Relaxed structures: TaNbAl6

Films of TaNbAl6 with (010) faces were cut to different thicknesses. Each has the bulk's composition, and bare surfaces. Indices refer to the conventional cell of the ordered crystal (C2/m). On the tetragonal axes of the simpler crystal in which Nb and Ta aren't told apart, (010) is of the type {100}. The in-plane lattice was held at the bulk's, and all atoms relaxed.

The (010) surface of TaNbAl6 (C2/m), 3.8 Å film, relaxed in PBEsol:
16
Lattice="7.652 0 0 -3.826 8.5355 0 0 0 14.9132" pbc="T T F"
Al 0.018 2.185 6.542
Al 3.808 2.166 6.496
Nb -1.913 4.268 6.53
Al 0.018 6.37 6.496
Al 3.808 6.351 6.542
Al 1.889 0.019 6.57
Ta 1.913 4.268 6.582
Al 1.937 8.517 6.57
Ta 3.826 0 8.331
Al 3.85 4.249 8.343
Al -0.024 4.286 8.343
Nb 0 0 8.383
Al 1.931 2.102 8.417
Al 5.721 2.083 8.371
Al 1.895 6.433 8.417
Al -1.895 6.453 8.371

The (010) surface of TaNbAl6 (C2/m), 5.7 Å film, relaxed in PBEsol:
24
Lattice="7.652 0 0 -3.826 8.5355 0 0 0 16.8263" pbc="T T F"
Al 5.744 0.049 6.537
Al 0.016 2.222 6.475
Al 3.809 2.215 6.479
Nb -1.913 4.268 6.543
Al 0.017 6.321 6.479
Al 3.81 6.313 6.475
Al -1.918 8.486 6.537
Ta 1.913 4.268 6.572
Nb 0 0 8.413
Ta 3.826 0 8.413
Al 1.911 2.13 8.413
Al 5.741 2.152 8.413
Al -0.017 4.267 8.413
Al 3.843 4.269 8.413
Al -1.915 6.383 8.413
Al 1.915 6.406 8.413
Al 5.744 0.049 10.289
Al 3.809 2.215 10.347
Nb -1.913 4.268 10.283
Ta 1.913 4.268 10.254
Al 0.017 6.321 10.347
Al -1.918 8.486 10.289
Al 0.016 2.222 10.351
Al 3.81 6.313 10.351

The (010) surface of TaNbAl6 (C2/m), 7.7 Å film, relaxed in PBEsol:
32
Lattice="7.652 0 0 -3.826 8.5355 0 0 0 18.7395" pbc="T T F"
Al 5.744 0.023 6.483
Al 0.016 2.206 6.48
Al 3.81 2.2 6.486
Al 0.016 6.335 6.486
Al 3.81 6.33 6.48
Al -1.918 8.512 6.483
Nb -1.913 4.268 6.596
Ta 1.913 4.268 6.621
Nb 0 0 8.397
Ta 3.826 0 8.386
Al 1.911 2.122 8.392
Al 5.74 2.123 8.378
Al -0.011 4.267 8.449
Al 3.837 4.268 8.449
Al -1.914 6.413 8.378
Al 1.915 6.413 8.392
Al 1.902 -0.001 10.29
Al 5.75 0 10.29
Al 3.828 2.146 10.348
Nb -1.913 4.268 10.342
Al -0.002 6.39 10.348
Al -0.001 2.145 10.362
Ta 1.913 4.268 10.353
Al 3.827 6.39 10.362
Nb 0 0 12.144
Ta 3.826 0 12.119
Al 1.929 2.068 12.254
Al 5.723 2.062 12.26
Al -0.006 4.245 12.257
Al 3.832 4.291 12.257
Al -1.897 6.474 12.26
Al 1.897 6.468 12.254

The (010) surface of TaNbAl6 (C2/m), 9.6 Å film, relaxed in PBEsol:
40
Lattice="7.652 0 0 -3.826 8.5355 0 0 0 20.6527" pbc="T T F"
Al 5.743 0.023 6.52
Al 0.017 2.209 6.476
Al 3.81 2.205 6.479
Al 0.016 6.331 6.479
Al 3.809 6.326 6.476
Al -1.917 8.512 6.52
Nb -1.913 4.268 6.58
Ta 1.913 4.268 6.603
Nb 0 0 8.427
Ta 3.826 0 8.419
Al 1.913 2.135 8.388
Al 5.738 2.137 8.375
Al -0.01 4.265 8.415
Al 3.836 4.271 8.415
Al -1.912 6.399 8.375
Al 1.913 6.4 8.388
Al 5.744 0.001 10.326
Al 0 2.149 10.326
Al 3.826 2.144 10.326
Nb -1.913 4.268 10.326
Ta 1.913 4.268 10.326
Al 0 6.392 10.326
Al 3.826 6.386 10.326
Al -1.918 8.534 10.326
Nb 0 0 12.225
Ta 3.826 0 12.233
Al -0.01 4.265 12.237
Al 3.836 4.271 12.237
Al 1.913 2.135 12.265
Al 5.738 2.137 12.278
Al -1.912 6.399 12.278
Al 1.913 6.4 12.265
Al 5.743 0.023 14.133
Nb -1.913 4.268 14.072
Ta 1.913 4.268 14.05
Al -1.917 8.512 14.133
Al 0.017 2.209 14.177
Al 3.81 2.205 14.174
Al 0.016 6.331 14.174
Al 3.809 6.326 14.177
